Orthorhombic MoGa4 from first principles

The starting structure is that of CrB4 (Immm), with Cr replaced by Mo and B replaced by Ga.

Structure relaxed by PBE in the program GPAW. Relaxed separately: the machine-learned potential PET-OMat-S.

Computing times, on virtual CPUs of a shared server
Method | k-points | One run
PBE (GPAW) | 10×10×10 | 2.6 min on 2 CPUs
PET-OMat-S | n/a | under 1 s on 1 CPU
One run is the wall time to compute the 5-atom cell from scratch, at fixed geometry with those k-points, plus any analysis of its bands, orbitals and charges, which differs between methods.

A machine-learned potential finds that this structure, once disturbed, distorts and gains at least 139 meV per atom. The density of states is a broadened average over interpolated bands, and can be 20% or more from the value at the Fermi level itself.

Property | PBE | PET-OMat-S
Formation energy (eV/atom) | 0.097 | 0.101
Volume per atom (Å³) | 17.77 | 17.60
Density of states at E_F (states/eV per atom) | 0.32 | n/a

It has no band gap in PBE, and the states at the Fermi level are mainly Mo d.

At 0 K, PET-OMat-S finds a vibration that is very soft or unstable. In PBE it is unstable against its elements.

Orthorhombic, Immm (No. 71), with a = 3.948 Å, b = 6.001 Å, c = 7.501 Å
Ga 8l (0, 0.216, 0.341)
Mo 2a (0, 0, 0)